Relaxed structures: Zr2ZnSi

One point defect at a time was put into Zr2ZnSi: Si vacancy; Zr vacancy (next to 4 Si and 3 Zn); Zr vacancy (next to 3 Si and 4 Zn). The perfect cell has 28 atoms. Its lattice was held, and the atoms relaxed.

Zr2ZnSi (Amm2), relaxed in r2SCAN+rVV10:
{"group": "Amm2", "cell": {"a": 3.765, "b": 3.836, "c": 10.111}, "sites": [["Si", "2b", 0.5, 0, 0.5696], ["Zn", "2a", 0, 0, 0.7221], ["Zr", "2a", 0, 0, 0.0005], ["Zr", "2b", 0.5, 0, 0.2925]]}

A neutral Si vacancy in Zr2ZnSi (Amm2), 28-atom cell, relaxed in r2SCAN:
27
Lattice="-3.775 -7.6947 0 3.775 -5.7711 -5.066 3.775 -5.7711 5.066" pbc="T T T"
Zr 0.004 -13.458 -5.058
Zr 1.893 -11.516 -3.013
Zr 1.908 -7.681 -2.971
Zn 0.006 -9.589 -2.258
Zn 0.077 -13.461 -2.187
Zn 3.698 -13.47 -2.187
Zn 3.775 -9.618 -2.241
Si 5.661 -13.46 -0.7
Si 1.878 -9.668 -0.692
Si -1.898 -9.605 -0.726
Si 5.672 -9.569 -0.692
Si -1.877 -5.784 -0.726
Si 1.889 -5.777 -0.7
Zr 3.851 -15.42 -0.001
Zr -0.076 -11.511 -0.001
Zr 3.851 -11.506 0
Zr -0.004 -7.703 0.008
Zr 3.699 -7.731 0
Zr 0 -3.847 0
Zr 1.888 -13.466 2.083
Zr -1.893 -9.644 2.053
Zr 1.867 -9.624 2.102
Zr 5.683 -9.613 2.102
Zr 1.867 -5.785 2.095
Zn -0.006 -11.571 2.808
Zn 3.78 -11.539 2.802
Zn 3.77 -7.698 2.802

A neutral Si vacancy in Zr2ZnSi (Amm2), 28-atom cell, relaxed in PBEsol:
27
Lattice="-3.755 -7.5993 0 3.755 -5.6994 -5.0299 3.755 -5.6994 5.0299" pbc="T T T"
Zr 0.008 -13.294 -5.012
Zr 1.881 -11.362 -3
Zr 1.905 -7.58 -2.953
Zn 0.095 -13.295 -2.165
Zn 3.66 -13.302 -2.165
Zn 0.007 -9.464 -2.245
Zn 3.755 -9.499 -2.225
Si 5.631 -13.293 -0.692
Si -1.886 -9.487 -0.72
Si 1.868 -9.535 -0.682
Si 5.642 -9.463 -0.682
Si -1.869 -5.711 -0.72
Si 1.879 -5.705 -0.692
Zr 3.822 -15.225 0.003
Zr -0.067 -11.372 0.003
Zr 3.817 -11.37 0.005
Zr -0.008 -7.604 0.017
Zr 3.693 -7.628 0.005
Zr 0 -3.8 0.002
Zr 1.878 -13.299 2.041
Zr -1.881 -9.536 2.03
Zr 1.852 -9.499 2.084
Zr 5.658 -9.499 2.084
Zr 1.85 -5.719 2.077
Zn -0.007 -11.434 2.785
Zn 3.758 -11.396 2.777
Zn 3.752 -7.602 2.777

A neutral Si vacancy in Zr2ZnSi (Amm2), 28-atom cell, relaxed in r2SCAN+rVV10:
27
Lattice="-3.7653 -7.6714 0 3.7653 -5.7535 -5.0554 3.7653 -5.7535 5.0554" pbc="T T T"
Zr 0.005 -13.418 -5.045
Zr 1.887 -11.481 -3.007
Zr 1.904 -7.657 -2.966
Zn 0.007 -9.559 -2.253
Zn 0.079 -13.421 -2.181
Zn 3.686 -13.429 -2.181
Zn 3.765 -9.589 -2.236
Si 5.647 -13.42 -0.699
Si -1.892 -9.577 -0.725
Si 1.874 -9.635 -0.691
Si 5.657 -9.543 -0.691
Si -1.874 -5.765 -0.725
Si 1.884 -5.759 -0.699
Zr 3.835 -15.37 0
Zr -0.07 -11.48 0
Zr 3.835 -11.475 0.002
Zr -0.005 -7.679 0.01
Zr 3.695 -7.704 0.002
Zr 0 -3.836 0.002
Zr -1.887 -9.615 2.048
Zr 1.883 -13.425 2.068
Zr 1.861 -9.594 2.097
Zr 5.669 -9.584 2.096
Zr 1.861 -5.768 2.089
Zn -0.007 -11.537 2.802
Zn 3.77 -11.504 2.796
Zn 3.761 -7.675 2.796

A neutral Zr vacancy (next to 4 Si and 3 Zn) in Zr2ZnSi (Amm2), 28-atom cell, relaxed in r2SCAN:
27
Lattice="-3.775 -7.6947 0 3.775 -5.7711 -5.066 3.775 -5.7711 5.066" pbc="T T T"
Zr 1.886 -11.554 -2.961
Zr 1.889 -7.683 -2.961
Zn 0.017 -9.633 -2.258
Zn 3.758 -9.604 -2.258
Zn 3.775 -5.771 -2.257
Si 1.881 -13.48 -0.704
Si 5.661 -13.437 -0.716
Si -1.874 -9.602 -0.711
Si 1.888 -9.618 -0.704
Si 5.649 -9.635 -0.711
Si -1.886 -5.799 -0.716
Si 1.894 -5.757 -0.704
Zr 3.77 -15.377 -0.024
Zr 0.009 -11.541 0.006
Zr 3.728 -11.543 -0.029
Zr 0.047 -7.694 -0.029
Zr 3.766 -7.696 0.006
Zr 0.005 -3.86 -0.024
Zr 1.918 -13.461 2.108
Zr -1.893 -9.643 2.11
Zr 1.888 -9.618 2.138
Zr 5.668 -9.594 2.11
Zr 1.857 -5.776 2.108
Zn 3.804 -11.524 2.802
Zn -0.029 -7.713 2.802
Zn -0.008 -11.562 2.856
Zn 3.784 -7.675 2.856

A neutral Zr vacancy (next to 4 Si and 3 Zn) in Zr2ZnSi (Amm2), 28-atom cell, relaxed in PBEsol:
27
Lattice="-3.755 -7.5993 0 3.755 -5.6994 -5.0299 3.755 -5.6994 5.0299" pbc="T T T"
Zr 1.882 -11.402 -2.944
Zr 1.873 -7.596 -2.944
Zn 3.755 -5.699 -2.268
Zn 0.011 -9.516 -2.236
Zn 3.744 -9.482 -2.236
Si 1.868 -13.314 -0.704
Si 5.637 -13.256 -0.703
Si -1.874 -9.467 -0.697
Si 1.878 -9.499 -0.691
Si 5.629 -9.531 -0.697
Si -1.882 -5.742 -0.703
Si 1.887 -5.684 -0.704
Zr 3.756 -15.188 -0.016
Zr 0.007 -11.396 0.007
Zr 3.705 -11.402 -0.017
Zr 0.05 -7.596 -0.017
Zr 3.748 -7.602 0.007
Zr -0.001 -3.811 -0.016
Zr 1.917 -13.295 2.073
Zr -1.871 -9.531 2.093
Zr 1.878 -9.499 2.118
Zr 5.626 -9.467 2.093
Zr 1.838 -5.703 2.073
Zn -0.004 -11.433 2.828
Zn 3.778 -11.381 2.786
Zn -0.023 -7.617 2.786
Zn 3.759 -7.565 2.828

A neutral Zr vacancy (next to 4 Si and 3 Zn) in Zr2ZnSi (Amm2), 28-atom cell, relaxed in r2SCAN+rVV10:
27
Lattice="-3.7653 -7.6714 0 3.7653 -5.7535 -5.0554 3.7653 -5.7535 5.0554" pbc="T T T"
Zr 1.879 -11.518 -2.956
Zr 1.886 -7.66 -2.956
Zn 0.015 -9.603 -2.251
Zn 3.751 -9.575 -2.251
Zn 3.765 -5.754 -2.258
Si 1.875 -13.439 -0.705
Si 5.651 -13.391 -0.713
Si -1.874 -9.566 -0.708
Si 1.883 -9.589 -0.702
Si 5.639 -9.612 -0.708
Si -1.886 -5.788 -0.713
Si 1.891 -5.74 -0.705
Zr 3.762 -15.329 -0.022
Zr 0.008 -11.504 0.007
Zr 3.717 -11.508 -0.026
Zr 0.048 -7.67 -0.026
Zr 3.757 -7.674 0.007
Zr 0.004 -3.849 -0.022
Zr 1.913 -13.42 2.1
Zr -1.887 -9.613 2.104
Zr 1.883 -9.589 2.133
Zr 5.652 -9.565 2.104
Zr 1.853 -5.758 2.1
Zn -0.008 -11.529 2.849
Zn 3.793 -11.49 2.798
Zn -0.028 -7.688 2.798
Zn 3.774 -7.65 2.849

A neutral Zr vacancy (next to 3 Si and 4 Zn) in Zr2ZnSi (Amm2), 28-atom cell, relaxed in r2SCAN:
27
Lattice="-3.775 -7.6947 0 3.775 -5.7711 -5.066 3.775 -5.7711 5.066" pbc="T T T"
Zr 0.014 -13.469 -5.049
Zr 1.967 -7.688 -2.96
Zr 1.829 -11.47 -2.929
Zn -0.153 -9.445 -2.323
Zn 0.039 -13.486 -2.248
Zn 3.775 -9.618 -2.23
Si 1.888 -13.466 -0.685
Si 5.662 -13.432 -0.709
Si 1.865 -9.591 -0.702
Si 5.685 -9.646 -0.702
Si 1.889 -5.805 -0.709
Si -1.888 -9.653 -0.628
Si -1.887 -5.737 -0.628
Zr 3.787 -15.401 -0.048
Zr -0.012 -11.531 -0.048
Zr 3.757 -11.536 -0.014
Zr -0.014 -7.691 0.018
Zr 3.793 -7.701 -0.014
Zr 0 -3.847 -0.034
Zr -1.829 -9.691 2.137
Zr 5.614 -9.722 2.129
Zr 1.936 -9.515 2.129
Zr 1.808 -5.778 2.106
Zn 0.153 -11.715 2.743
Zn 3.638 -11.712 2.772
Zn -0.039 -7.675 2.818
Zn 3.912 -7.525 2.772

A neutral Zr vacancy (next to 3 Si and 4 Zn) in Zr2ZnSi (Amm2), 28-atom cell, relaxed in PBEsol:
27
Lattice="-3.755 -7.5993 0 3.755 -5.6994 -5.0299 3.755 -5.6994 5.0299" pbc="T T T"
Zr 0.011 -13.298 -4.99
Zr 1.953 -7.596 -2.954
Zr 1.805 -11.32 -2.907
Zn -0.179 -9.296 -2.323
Zn 0.042 -13.33 -2.225
Zn 3.755 -9.499 -2.222
Si 1.878 -13.299 -0.655
Si 5.637 -13.258 -0.709
Si 1.851 -9.466 -0.699
Si 5.659 -9.532 -0.699
Si 1.873 -5.74 -0.709
Si -1.883 -9.528 -0.611
Si -1.872 -5.67 -0.611
Zr 3.772 -15.216 -0.055
Zr -0.017 -11.382 -0.055
Zr 3.737 -11.386 -0.008
Zr -0.011 -7.6 0.04
Zr 3.773 -7.612 -0.008
Zr 0 -3.8 -0.036
Zr -1.805 -9.578 2.123
Zr 5.579 -9.607 2.108
Zr 1.931 -9.391 2.108
Zr 1.802 -5.703 2.076
Zn 0.179 -11.602 2.707
Zn 3.606 -11.594 2.747
Zn 3.905 -7.404 2.747
Zn -0.042 -7.568 2.805

A neutral Zr vacancy (next to 3 Si and 4 Zn) in Zr2ZnSi (Amm2), 28-atom cell, relaxed in r2SCAN+rVV10:
27
Lattice="-3.7653 -7.6714 0 3.7653 -5.7535 -5.0554 3.7653 -5.7535 5.0554" pbc="T T T"
Zr 0.015 -13.428 -5.033
Zr 1.962 -7.665 -2.957
Zr 1.821 -11.433 -2.923
Zn -0.161 -9.406 -2.322
Zn 0.04 -13.446 -2.24
Zn 3.765 -9.589 -2.225
Si 1.883 -13.425 -0.677
Si 5.649 -13.389 -0.71
Si 1.859 -9.56 -0.702
Si 5.672 -9.618 -0.702
Si 1.882 -5.789 -0.71
Si -1.884 -9.623 -0.626
Si -1.881 -5.72 -0.626
Zr 3.778 -15.354 -0.047
Zr -0.012 -11.496 -0.047
Zr 3.746 -11.5 -0.011
Zr -0.015 -7.668 0.023
Zr 3.784 -7.678 -0.011
Zr 0 -3.836 -0.034
Zr -1.821 -9.663 2.133
Zr 5.598 -9.693 2.124
Zr 1.932 -9.485 2.124
Zr 1.803 -5.759 2.099
Zn 0.161 -11.69 2.733
Zn 3.622 -11.686 2.763
Zn -0.04 -7.65 2.815
Zn 3.909 -7.492 2.763
